Relaxed structures: ZnGeAs2

In ZnGeAs2, one Ge atom in 8 was replaced by Si, Ga or In. All runs used one cell of 32 atoms, in which the atoms and the lattice relaxed.

Si substituting for Ge in ZnGeAs2 (P-4m2), 1 in 8, relaxed in r2SCAN:
{"group": "I-42m", "cell": {"a": 11.226, "c": 11.368}, "sites": [["As", "8i", 0.1214, 0.1214, 0.8748], ["As", "8i", 0.1257, 0.1257, 0.3721], ["As", "16j", 0.125, 0.375, 0.6288], ["Ge", "2b", 0, 0, 0.5], ["Ge", "4c", 0, 0.5, 0], ["Ge", "8i", 0.2488, 0.2488, 0.0005], ["Si", "2a", 0, 0, 0], ["Zn", "16j", 0.0002, 0.249, 0.7505]]}

Si substituting for Ge in ZnGeAs2 (P-4m2), 1 in 8, relaxed in PBEsol:
{"group": "I-42m", "cell": {"a": 11.22, "c": 11.298}, "sites": [["As", "8i", 0.1214, 0.1214, 0.8738], ["As", "8i", 0.1258, 0.1258, 0.371], ["As", "16j", 0.125, 0.375, 0.1299], ["Ge", "2b", 0, 0, 0.5], ["Ge", "4c", 0, 0.5, 0], ["Ge", "8i", 0.2488, 0.2488, 0.0006], ["Si", "2a", 0, 0, 0], ["Zn", "16j", 0.0003, 0.2489, 0.7505]]}

Ga substituting for Ge in ZnGeAs2 (P-4m2), 1 in 8, relaxed in r2SCAN:
{"group": "I-42m", "cell": {"a": 11.235, "c": 11.393}, "sites": [["As", "8i", 0.1244, 0.1244, 0.3714], ["As", "8i", 0.1255, 0.1255, 0.8727], ["As", "16j", 0.1248, 0.3746, 0.1275], ["Ga", "2a", 0, 0, 0], ["Ge", "2b", 0, 0, 0.5], ["Ge", "4c", 0, 0.5, 0], ["Ge", "8i", 0.2498, 0.2498, 0.9979], ["Zn", "16j", 0.0019, 0.2497, 0.7506]]}

Ga substituting for Ge in ZnGeAs2 (P-4m2), 1 in 8, relaxed in PBEsol:
{"group": "I-42m", "cell": {"a": 11.227, "c": 11.323}, "sites": [["As", "8i", 0.1244, 0.1244, 0.3703], ["As", "8i", 0.1252, 0.1252, 0.8717], ["As", "16j", 0.1248, 0.3746, 0.1287], ["Ga", "2a", 0, 0, 0], ["Ge", "2b", 0, 0, 0.5], ["Ge", "4c", 0, 0.5, 0], ["Ge", "8i", 0.2498, 0.2498, 0.998], ["Zn", "16j", 0.0018, 0.2498, 0.7505]]}

In substituting for Ge in ZnGeAs2 (P-4m2), 1 in 8, relaxed in r2SCAN:
{"group": "I-42m", "cell": {"a": 11.308, "c": 11.414}, "sites": [["As", "8i", 0.1229, 0.1229, 0.3708], ["As", "8i", 0.1332, 0.1332, 0.8663], ["As", "16j", 0.1244, 0.3748, 0.1265], ["Ge", "2b", 0, 0, 0.5], ["Ge", "4c", 0, 0.5, 0], ["Ge", "8i", 0.2475, 0.2475, 0.4973], ["In", "2a", 0, 0, 0], ["Zn", "16j", 0.0013, 0.2519, 0.7491]]}

In substituting for Ge in ZnGeAs2 (P-4m2), 1 in 8, relaxed in PBEsol:
{"group": "I-42m", "cell": {"a": 11.297, "c": 11.343}, "sites": [["As", "8i", 0.123, 0.123, 0.3698], ["As", "8i", 0.1328, 0.1328, 0.8652], ["As", "16j", 0.1244, 0.3749, 0.1277], ["Ge", "2b", 0, 0, 0.5], ["Ge", "4c", 0, 0.5, 0], ["Ge", "8i", 0.2476, 0.2476, 0.4976], ["In", "2a", 0, 0, 0], ["Zn", "16j", 0.0009, 0.2519, 0.7491]]}
